Relaxed structures: MgGa3

One point defect at a time was put into MgGa3: Mg vacancy; Ga vacancy (site 1 of 2). The perfect cell has 36 atoms. Its lattice was held, and the atoms relaxed.

MgGa3 (I4/mmm), relaxed in r2SCAN:
{"group": "I4/mmm", "cell": {"a": 4.08, "c": 8.569}, "sites": [["Ga", "2b", 0, 0, 0.5], ["Ga", "4d", 0, 0.5, 0.25], ["Mg", "2a", 0, 0, 0]]}

MgGa3 (I4/mmm), relaxed in PBEsol:
{"group": "I4/mmm", "cell": {"a": 4.086, "c": 8.533}, "sites": [["Ga", "2b", 0, 0, 0.5], ["Ga", "4d", 0, 0.5, 0.25], ["Mg", "2a", 0, 0, 0]]}

A neutral Mg vacancy in MgGa3 (I4/mmm), 36-atom cell, relaxed in r2SCAN:
{"group": "I4/mmm", "cell": {"a": 12.241, "c": 8.569}, "sites": [["Ga", "2b", 0, 0, 0.5], ["Ga", "4d", 0, 0.5, 0.25], ["Ga", "8h", 0.154, 0.154, 0], ["Ga", "8j", 0, 0.3315, 0.5], ["Ga", "16k", 0.1667, 0.3333, 0.25], ["Ga", "16n", 0, 0.1625, 0.2451], ["Mg", "8h", 0.1697, 0.1697, 0.5], ["Mg", "8i", 0, 0.3336, 0]]}

A neutral Mg vacancy in MgGa3 (I4/mmm), 36-atom cell, relaxed in PBEsol:
{"group": "I4/mmm", "cell": {"a": 12.258, "c": 8.533}, "sites": [["Ga", "2b", 0, 0, 0.5], ["Ga", "4d", 0, 0.5, 0.25], ["Ga", "8h", 0.1543, 0.1543, 0], ["Ga", "8j", 0, 0.3313, 0.5], ["Ga", "16k", 0.1668, 0.3332, 0.25], ["Ga", "16n", 0, 0.1623, 0.2454], ["Mg", "8h", 0.1696, 0.1696, 0.5], ["Mg", "8i", 0, 0.3338, 0]]}

A neutral Ga vacancy (site 1 of 2) in MgGa3 (I4/mmm), 36-atom cell, relaxed in r2SCAN:
{"group": "I4/mmm", "cell": {"a": 12.241, "c": 8.569}, "sites": [["Ga", "4d", 0, 0.5, 0.25], ["Ga", "8h", 0.1692, 0.1692, 0], ["Ga", "8j", 0, 0.3319, 0.5], ["Ga", "16k", 0.1673, 0.3327, 0.25], ["Ga", "16n", 0, 0.1639, 0.2477], ["Mg", "2a", 0, 0, 0], ["Mg", "8h", 0.1579, 0.1579, 0.5], ["Mg", "8i", 0, 0.3327, 0]]}

A neutral Ga vacancy (site 1 of 2) in MgGa3 (I4/mmm), 36-atom cell, relaxed in PBEsol:
{"group": "I4/mmm", "cell": {"a": 12.258, "c": 8.533}, "sites": [["Ga", "4d", 0, 0.5, 0.25], ["Ga", "8h", 0.1698, 0.1698, 0], ["Ga", "8j", 0, 0.3321, 0.5], ["Ga", "16k", 0.1674, 0.3326, 0.25], ["Ga", "16n", 0, 0.1642, 0.2467], ["Mg", "2a", 0, 0, 0], ["Mg", "8h", 0.1565, 0.1565, 0.5], ["Mg", "8i", 0, 0.3328, 0]]}
